Orthorhombic MnFe3Sb8O16 from first principles

The starting structure is that of FeSb2O4 (C2), with the Fe on one of its sites replaced by Mn.

VASP relaxed the atoms and the lattice in PBE+U, with PBE PAW potentials (O, Mn_pv, Fe_pv, Sb), a 520 eV cutoff, Gaussian smearing of 0.05 eV, U = 3.9 eV on Mn d, U = 5.3 eV on Fe d and 3×3×4 k-points along the computed cell's own vectors. r2SCAN was run once at that geometry, with no U, from the same starting spins. The spins are collinear and spin–orbit coupling is left out, so no moment has an orbital part. An atom's moment is the part within a sphere round it, so the atoms' moments needn't add up to the cell's. In a test, such moments on V to Ni lay typically 0.2 to 0.4 μB from measured ordered moments. In a test, a search of spin orders like the one below ended with antiparallel spins for three in four known antiferromagnets, and with parallel ones for seven in eight ferromagnets.

Computing times, on virtual CPUs of a shared server
Method | k-points | Work | Runs | Total CPU time
PBE+U (VASP) | 3×3×4 | 1 cell of 28 atoms, relaxed | 6 | 4.7 h
r2SCAN (VASP) | 3×3×4 | 1 cell of 28 atoms, fixed geometry | 1 | 1.9 h
A total includes any relaxation, mostly from another method's geometry, and further runs for band edges, spin states, other properties or references, whose cells and meshes can differ.

The PBE+U formation energy is against the pure elements, each relaxed by the same method but with no U on Mn or Fe. It includes the fitted corrections of Wang et al. (2021) that the Materials Project uses: −0.687 eV for each O, −1.668 eV for each Mn and −2.256 eV for each Fe. In a test on known compounds, such values lay typically 0.05 eV per atom from measured enthalpies, and over 0.18 in one case of ten. It doesn't show whether the crystal is stable against other compounds.

The crystal is orthorhombic, C222 (No. 21), with a = 12.462 Å, b = 12.463 Å, c = 6.070 Å. These and the sites are of the conventional cell, and the computed one has 28 atoms.

Element | Site | Position | Spin moment in PBE+U (μB) | Spin moment in r2SCAN (μB)
O | 4h | 0, 0.1806, 1/2 | 0.01 | 0.02
O | 4e | 0.3221, 0, 0 | 0.01 | 0.02
O | 4f | 0.3205, 0, 1/2 | −0.01 | −0.02
O | 4g | 0, 0.1802, 0 | −0.01 | −0.02
O | 8l | 0.0188, 0.6190, 0.2501 | 0.00 | 0.00
O | 8l | 0.1207, 0.0202, 0.2450 | 0.00 | −0.01
Mn | 2d | 0, 0, 1/2 | 4.61 | 4.52
Fe | 2c | 0, 1/2, 1/2 | −3.74 | −3.64
Fe | 2a | 0, 0, 0 | −3.74 | −3.63
Fe | 2b | 0, 1/2, 0 | 3.74 | 3.64
Sb | 8l | 0.2451, 0.0765, 0.7513 | 0.00 | 0.00
Sb | 8l | 0.0774, 0.2561, 0.2495 | 0.00 | 0.00

Net spin moment of the 28-atom cell: PBE+U gives 1.00 μB, r2SCAN gives 1.00 μB
Formation energy: PBE+U gives −1.748 eV/atom
Volume: PBE+U gives 16.84 Å³ per atom

In PBE+U the state given has antiparallel spins that don't cancel, and a gap at the computed k-points. Its spins started with sizes of 5 μB on Mn and 5 μB on Fe. The crystal was first relaxed from a start with parallel spins, and two other patterns of signs were then tried at that geometry. The lower lay 11 meV per atom of Fe or Mn below the first state, so it was relaxed in its turn and is the one given. The first had parallel spins, with a net moment of 17.00 μB for this cell. An order that wasn't tried may lie lower. The relaxation kept the symmetry of the atoms and their starting spins. Any distortions of under 0.02 Å were then averaged out. The crystal started in the space group C2 and ended in C222. That change may belong to this one state at 0 K, and need not be seen in a sample.